Relaxed structures: Ni2Ge

The amount of Al in Ni2Ge was varied, by putting it in place of one Ni atom (14-fold site) in cells of 36, 18 and 6 atoms. In each cell the atoms and the lattice relaxed.

Al substituting for Ni (14-fold site) in Ni2Ge (P63/mmc), 4.17% Al, relaxed in r2SCAN:
{"group": "P-31m", "cell": {"a": 6.923, "c": 10.077}, "sites": [["Al", "1a", 0, 0, 0], ["Ge", "6k", 0, 0.3341, 0.3754], ["Ge", "6k", 0, 0.3543, 0.8703], ["Ni", "1b", 0, 0, 0.5], ["Ni", "2c", "1/3", "2/3", 0], ["Ni", "2d", "1/3", "2/3", 0.5], ["Ni", "2e", 0, 0, 0.2487], ["Ni", "4h", "1/3", "2/3", 0.2495], ["Ni", "6k", 0, 0.314, 0.1211], ["Ni", "6k", 0, 0.3312, 0.6253]]}

Al substituting for Ni (14-fold site) in Ni2Ge (P63/mmc), 4.17% Al, relaxed in PBEsol:
{"group": "P-31m", "cell": {"a": 6.912, "c": 10.037}, "sites": [["Al", "1a", 0, 0, 0], ["Ge", "6k", 0, 0.3336, 0.3752], ["Ge", "6k", 0, 0.355, 0.87], ["Ni", "1b", 0, 0, 0.5], ["Ni", "2c", "1/3", "2/3", 0], ["Ni", "2d", "1/3", "2/3", 0.5], ["Ni", "2e", 0, 0, 0.2493], ["Ni", "4h", "1/3", "2/3", 0.2495], ["Ni", "6k", 0, 0.3134, 0.1209], ["Ni", "6k", 0, 0.3318, 0.625]]}

Al substituting for Ni (14-fold site) in Ni2Ge (P63/mmc), 8.33% Al, relaxed in r2SCAN:
{"group": "R-3", "cell": {"a": 6.962, "c": 15.091}, "sites": [["Al", "3a", 0, 0, 0], ["Ge", "18f", 0.0011, 0.3565, 0.0865], ["Ni", "3b", 0, 0, 0.5], ["Ni", "6c", 0, 0, 0.1672], ["Ni", "6c", 0, 0, 0.3347], ["Ni", "18f", 0.0026, 0.3138, 0.9191]]}

Al substituting for Ni (14-fold site) in Ni2Ge (P63/mmc), 8.33% Al, relaxed in PBEsol:
{"group": "R-3", "cell": {"a": 6.952, "c": 15.03}, "sites": [["Al", "3a", 0, 0, 0], ["Ge", "18f", 0.0008, 0.3572, 0.0868], ["Ni", "3b", 0, 0, 0.5], ["Ni", "6c", 0, 0, 0.1676], ["Ni", "6c", 0, 0, 0.3348], ["Ni", "18f", 0.0024, 0.313, 0.9195]]}

Al substituting for Ni (14-fold site) in Ni2Ge (P63/mmc), 25% Al, relaxed in r2SCAN:
6
Lattice="4.0888 0 0 -2.0444 3.541 0 0 0 5.03" pbc="T T T"
Al 0 0 0
Ni 0 2.361 0.979
Ge 2.044 1.18 1.539
Ni 0 0 2.515
Ge 0 2.361 3.491
Ni 2.044 1.18 4.051

Al substituting for Ni (14-fold site) in Ni2Ge (P63/mmc), 25% Al, relaxed in PBEsol:
6
Lattice="4.0837 0 0 -2.0419 3.5366 0 0 0 5.0257" pbc="T T T"
Al 0 0 0
Ni 0 2.358 0.955
Ge 2.042 1.179 1.556
Ni 0 0 2.513
Ge 0 2.358 3.47
Ni 2.042 1.179 4.071
